Relaxed structures: Hf3Ta4NbC8

In Hf3Ta4NbC8, one C atom in 16 (next to 3 Hf, 1 Nb and 2 Ta) was replaced by B, Si or P. All runs used one cell of 32 atoms, in which the atoms and the lattice relaxed.

Hf3Ta4NbC8 (P2/m), relaxed in HISS:
{"group": "P2/m", "cell": {"a": 6.376, "b": 3.181, "c": 8.997, "beta": 90.11}, "sites": [["C", "2m", 0.2419, 0, 0.0034], ["C", "2m", 0.2462, 0, 0.4966], ["C", "2n", 0.0064, 0.5, 0.25], ["C", "2n", 0.493, 0.5, 0.2524], ["Hf", "1e", 0.5, 0.5, 0], ["Hf", "2m", 0.2507, 0, 0.7475], ["Nb", "1h", 0.5, 0.5, 0.5], ["Ta", "1b", 0, 0.5, 0], ["Ta", "1f", 0, 0.5, 0.5], ["Ta", "2m", 0.2509, 0, 0.2534]]}

B substituting for C (next to 3 Hf, 1 Nb and 2 Ta) in Hf3Ta4NbC8 (P2/m), 1 in 16, relaxed in r2SCAN:
32
Lattice="0 -6.4039 0 6.4209 0 -0.0043 -0.0061 -3.2019 9.0664" pbc="T T T"
C 1.553 -6.407 0.014
Ta 0 -4.803 0.016
C 1.553 -3.199 0.014
Ta -0.001 -1.601 0.003
Hf 3.209 -1.601 0.01
Ta 1.601 -6.409 2.292
Hf 4.825 -6.415 2.284
C 0.037 -4.803 2.266
B 3.167 -4.803 2.293
Ta 1.601 -3.197 2.292
Hf 4.825 -3.19 2.284
C 0.035 -1.601 2.268
C 3.168 -1.601 2.283
C 1.573 -6.407 4.51
Ta 0 -4.803 4.521
Nb 3.203 -4.803 4.534
C 1.573 -3.199 4.51
Ta -0.001 -1.601 4.531
Nb 3.203 -1.601 4.522
C 4.841 -6.407 4.566
C 4.841 -3.198 4.566
C 3.249 -8.005 6.775
C 6.375 -8.005 6.799
Hf 1.6 -6.403 6.782
Ta 4.808 -6.402 6.774
C 3.25 -4.803 6.79
C 6.375 -4.803 6.791
Hf 1.6 -3.203 6.782
Ta 4.808 -3.204 6.774
Hf 3.205 -8.005 9.045
C 4.862 -6.4 9.021
C 4.862 -3.206 9.021

B substituting for C (next to 3 Hf, 1 Nb and 2 Ta) in Hf3Ta4NbC8 (P2/m), 1 in 16, relaxed in PBEsol:
32
Lattice="0 -6.3658 0 6.3805 0 -0.0044 -0.0062 -3.1829 9.0125" pbc="T T T"
C 1.547 -6.368 0.016
Ta 0 -4.774 0.012
C 1.547 -3.181 0.016
Hf 3.189 -1.591 0.008
Ta 1.585 -6.376 2.272
Hf 4.798 -6.38 2.265
C 0.036 -4.774 2.254
B 3.147 -4.774 2.282
Ta 1.585 -3.173 2.272
Hf 4.798 -3.169 2.265
C 0.035 -1.591 2.257
C 3.148 -1.591 2.272
Ta -0.004 -7.957 4.509
C 1.57 -6.368 4.484
C 4.804 -6.368 4.535
Ta -0.001 -4.774 4.497
Nb 3.186 -4.774 4.516
C 1.57 -3.181 4.484
C 4.804 -3.181 4.535
Nb 3.185 -1.591 4.498
C 3.227 -7.957 6.732
Hf 1.589 -6.365 6.745
Ta 4.78 -6.365 6.739
C 3.228 -4.774 6.746
Hf 1.589 -3.183 6.745
Ta 4.78 -3.184 6.739
C 6.337 -7.957 6.758
C 6.337 -4.774 6.751
Hf 3.185 -7.957 8.985
C 4.827 -6.363 8.97
Ta 6.373 -4.774 9.004
C 4.827 -3.186 8.97

Si substituting for C (next to 3 Hf, 1 Nb and 2 Ta) in Hf3Ta4NbC8 (P2/m), 1 in 16, relaxed in r2SCAN:
32
Lattice="0 -6.4614 0 6.4839 0 -0.0036 -0.0052 -3.2307 9.1275" pbc="T T T"
C 1.56 -3.228 0.008
C 1.56 -0.003 0.008
Ta 1.528 -6.559 2.328
Hf 4.946 -6.532 2.291
C 0.035 -4.846 2.288
Si 3.195 -4.846 2.305
Hf 4.946 -3.16 2.291
Ta 1.528 -3.134 2.328
C 0.027 -1.615 2.277
C 3.183 -1.615 2.306
C 1.585 -6.473 4.543
C 1.585 -3.22 4.543
Nb 3.264 -8.077 4.58
Ta 6.422 -8.077 4.631
C 4.896 -6.462 4.601
Ta 6.468 -4.846 4.589
C 4.896 -3.23 4.601
Nb 3.329 -4.846 4.704
C 3.276 -8.077 6.789
Hf 1.615 -6.456 6.811
Ta 4.866 -6.457 6.821
C 6.452 -4.846 6.836
Hf 1.615 -3.236 6.811
Ta 4.866 -3.235 6.821
C 6.45 -8.077 6.853
C 3.274 -4.846 6.869
Hf 3.245 -8.077 8.976
Ta -0.006 -8.077 9.083
C 4.909 -6.459 9.082
Hf 3.234 -4.846 9.123
Ta 6.475 -4.846 9.055
C 4.909 -3.233 9.082

Si substituting for C (next to 3 Hf, 1 Nb and 2 Ta) in Hf3Ta4NbC8 (P2/m), 1 in 16, relaxed in PBEsol:
32
Lattice="0 -6.4208 0 6.441 0 -0.0042 -0.0059 -3.2104 9.0707" pbc="T T T"
C 1.557 -6.422 0.012
C 1.557 -3.209 0.012
Hf 3.22 -1.605 0.001
Ta 1.515 -6.519 2.292
Hf 4.916 -6.495 2.275
C 0.034 -4.816 2.272
Si 3.179 -4.816 2.29
Ta 1.515 -3.112 2.292
Hf 4.916 -3.136 2.275
C 0.023 -1.605 2.264
C 3.169 -1.605 2.292
Nb 3.225 -8.026 4.542
C 1.582 -6.427 4.518
Ta 6.436 -4.816 4.548
C 1.582 -3.204 4.518
Ta 6.411 -8.026 4.583
C 4.854 -6.421 4.571
C 4.854 -3.21 4.571
Nb 3.262 -4.816 4.679
C 3.257 -8.026 6.741
C 6.403 -8.026 6.806
Hf 1.598 -6.418 6.782
Ta 4.837 -6.417 6.782
C 3.258 -4.816 6.824
C 6.403 -4.816 6.791
Hf 1.598 -3.214 6.782
Ta 4.837 -3.214 6.782
Hf 3.224 -8.026 8.919
Ta -0.005 -8.026 9.046
C 4.874 -6.42 9.026
Ta 6.431 -4.816 9.015
C 4.874 -3.211 9.026

P substituting for C (next to 3 Hf, 1 Nb and 2 Ta) in Hf3Ta4NbC8 (P2/m), 1 in 16, relaxed in r2SCAN:
32
Lattice="0 -6.4626 0 6.4763 0 0.0003 0.0003 -3.2313 9.114" pbc="T T T"
C 1.567 -6.461 0.019
C 1.567 -3.233 0.019
Ta 1.517 -6.583 2.295
Hf 4.932 -6.532 2.288
C 0.026 -4.847 2.278
P 3.173 -4.847 2.319
Hf 4.932 -3.162 2.288
Ta 1.517 -3.111 2.295
C 0.008 -1.616 2.278
C 3.179 -1.616 2.297
C 1.598 -6.469 4.531
C 1.598 -3.225 4.531
Nb 3.193 -8.078 4.564
Ta 6.389 -8.078 4.615
C 4.892 -6.457 4.597
Ta 0.054 -4.847 4.568
C 4.892 -3.237 4.597
Nb 3.387 -4.847 4.719
C 3.282 -8.078 6.784
C 6.449 -8.078 6.84
Hf 1.616 -6.46 6.812
Ta 4.875 -6.464 6.818
C 6.452 -4.847 6.828
Hf 1.616 -3.234 6.812
Ta 4.875 -3.23 6.818
C 3.276 -4.847 6.856
Hf 3.251 -8.078 8.98
Ta 0.003 -8.078 9.09
C 4.902 -6.467 9.081
Hf 3.235 -4.847 9.106
Ta 6.467 -4.847 9.052
C 4.902 -3.227 9.081

P substituting for C (next to 3 Hf, 1 Nb and 2 Ta) in Hf3Ta4NbC8 (P2/m), 1 in 16, relaxed in PBEsol:
32
Lattice="0 -6.4198 0 6.4337 0 -0.0016 -0.0022 -3.2099 9.0593" pbc="T T T"
C 1.561 -6.418 0.02
C 1.561 -3.212 0.02
Ta 1.51 -6.532 2.277
Hf 4.902 -6.489 2.271
C 0.029 -4.815 2.266
P 3.158 -4.815 2.298
Ta 1.51 -3.098 2.277
Hf 4.902 -3.141 2.271
C 0.01 -1.605 2.263
C 3.163 -1.605 2.287
Nb 3.205 -8.025 4.536
C 1.592 -6.422 4.506
Ta 0.02 -4.815 4.543
C 1.592 -3.207 4.506
Ta 6.384 -8.025 4.57
C 4.85 -6.414 4.565
C 4.85 -3.215 4.565
Nb 3.305 -4.815 4.684
C 3.258 -8.025 6.736
C 6.403 -8.025 6.794
Hf 1.601 -6.418 6.775
Ta 4.84 -6.42 6.778
C 3.254 -4.815 6.813
C 6.404 -4.815 6.785
Hf 1.601 -3.212 6.775
Ta 4.84 -3.21 6.778
Hf 3.227 -8.025 8.924
Ta 0.001 -8.025 9.039
C 4.866 -6.424 9.025
Ta 6.424 -4.815 9.011
C 4.866 -3.205 9.025
Hf 3.213 -4.815 9.054

P substituting for C (next to 3 Hf, 1 Nb and 2 Ta) in Hf3Ta4NbC8 (P2/m), 1 in 16, relaxed in HISS:
32
Lattice="0 -6.4282 0 6.4422 0 -0.0006 -0.0009 -3.2141 9.0663" pbc="T T T"
C 1.555 -6.426 0.021
C 1.555 -3.216 0.021
Ta 1.51 -6.548 2.283
Hf 4.905 -6.496 2.279
C 0.029 -4.821 2.268
P 3.155 -4.821 2.309
Ta 1.51 -3.094 2.283
Hf 4.905 -3.146 2.279
C 0.012 -1.607 2.266
C 3.16 -1.607 2.291
Nb 3.174 -8.035 4.539
C 1.594 -6.434 4.505
Ta 0.054 -4.821 4.543
C 1.594 -3.208 4.505
Ta 6.357 -8.035 4.59
C 4.861 -6.421 4.575
C 4.861 -3.221 4.575
Nb 3.363 -4.821 4.695
C 3.268 -8.035 6.742
C 6.412 -8.035 6.805
Hf 1.608 -6.425 6.775
Ta 4.848 -6.43 6.778
C 3.261 -4.821 6.813
C 6.414 -4.821 6.788
Hf 1.608 -3.217 6.775
Ta 4.848 -3.213 6.778
Hf 3.231 -8.035 8.932
Ta -0.001 -8.035 9.043
C 4.88 -6.433 9.031
Ta 6.433 -4.821 9.006
C 4.88 -3.209 9.031
Hf 3.219 -4.821 9.058
